Monoclinic FeNi2B3 from first principles

The starting structure is that of NiB (Cmcm), with 1/3 of the Ni replaced by Fe in one ordered arrangement.

How was it computed?
Structure relaxed by PBE in the program VASP. Relaxed separately: the machine-learned potential MACE-MPA-0.

Computing times, on virtual CPUs of a shared server
Method | k-points | One run
PBE (VASP) | 11×11×3 | 3.1 min on 8 CPUs
MACE-MPA-0 | n/a | 6.3 s on 1 CPU
One run is the wall time to compute the 12-atom cell from scratch, at fixed geometry with those k-points, plus any analysis of its bands, orbitals and charges, which differs between methods.

The density of states is a broadened average over interpolated bands, and can be 20% or more from the value at the Fermi level itself. The spins were started parallel, and another order may lie lower.

What does the calculation predict?
Property | PBE | MACE-MPA-0
Formation energy (eV/atom) | −0.291 | −0.262
Spin moment per atom (μB) | 0.12 | n/a
Volume per atom (Å³) | 8.01 | 7.92
Bulk modulus (GPa) | n/a | 232
Density of states within 0.4 eV of E_F (states/eV per atom) | 0.45 | n/a

It has no band gap in PBE, and the states at the Fermi level are mainly Fe d and Ni d.

What is known of its stability?
At 0 K, MACE-MPA-0 finds no imaginary vibration in a supercell of 48 atoms.

Where are the atoms?
The crystal is monoclinic, C2/m (No. 12), with a = 7.355 Å, b = 2.891 Å, c = 9.043 Å, β = 90.0°. Its sites are B 4i (0.572, 0, 0.419), 4i (0.567, 0, 0.082), 4i (0.433, 0, 0.252); Fe 4i (0.140, 0, 0.586); Ni 4i (0.852, 0, 0.085), 4i (0.145, 0, 0.248).